Crystal record: Al4In4Te2Se3S3 (P3m1)

Al4In4Te2Se3S3 was modelled from Ga8Te2Se3S3 (P3m1; itself made from GaSe by substitution) by replacing Ga by In, then replacing 50% of the In by Al in an ordered pattern.

The geometry is from PBE+D3(BJ) (VASP, 450 eV cutoff) under symmetry constraints. Single-point runs followed with the hybrid HSE06@PBE (GPAW). Values from PBE+D3(BJ)+SOC (our DFT code) follow a separate relaxation.

Computing times, on virtual CPUs of a shared Intel Xeon (Granite Rapids) server
Method | k-points | One run
PBE+D3(BJ) (VASP) | 7×7×1 | not given
PBE+D3(BJ)+SOC (our DFT code) | 7×7×1 | 1.8 min on 8 CPUs
HSE06@PBE (GPAW) | 4×4×1 | not given
One run is the wall time to compute the 16-atom cell from scratch, at fixed geometry with those k-points, plus any analysis of its bands, orbitals and charges, which differs between methods.

The formation energy's elemental references include the S8 molecule.

The crystal is trigonal (P3m1). Its primitive cell in extended XYZ format, in Å:
16
Lattice="3.888 0 0 -1.944 3.3671 0 0 0 32.7843" pbc="T T T"
S 0 0 2.727
S 1.944 1.122 5.657
S 1.944 1.122 21.794
Al 0 2.245 1.858
Al 0 0 9.524
Al 0 2.245 17.712
Al 0 0 25.659
In 0 2.245 15.052
In 0 0 6.857
In 0 2.245 31.996
In 0 0 22.996
Se 0 0 13.669
Se 1.944 1.122 10.605
Se 0 0 18.791
Te 0 0 30.35
Te 1.944 1.122 27.027

Band gap (eV): PBE+D3(BJ) gives 0.11, HSE06@PBE gives 0.74, PBE+D3(BJ)+SOC gives 0.00
Formation energy (eV/atom): PBE+D3(BJ) gives −0.505, PBE+D3(BJ)+SOC gives −0.508
Volume per atom (Å³): PBE+D3(BJ) gives 26.82, PBE+D3(BJ)+SOC gives 26.83

The PBE+D3(BJ) gap is so narrow that the bands may be crossed or inverted.

At 0 K, PBE+D3(BJ) in our DFT code finds no imaginary vibration at the zone centre. Its PBE+D3(BJ) energy of mixing from In8Te2Se3S3 and Al8Te2Se3S3 in the P3m1 structure is +22 meV/atom.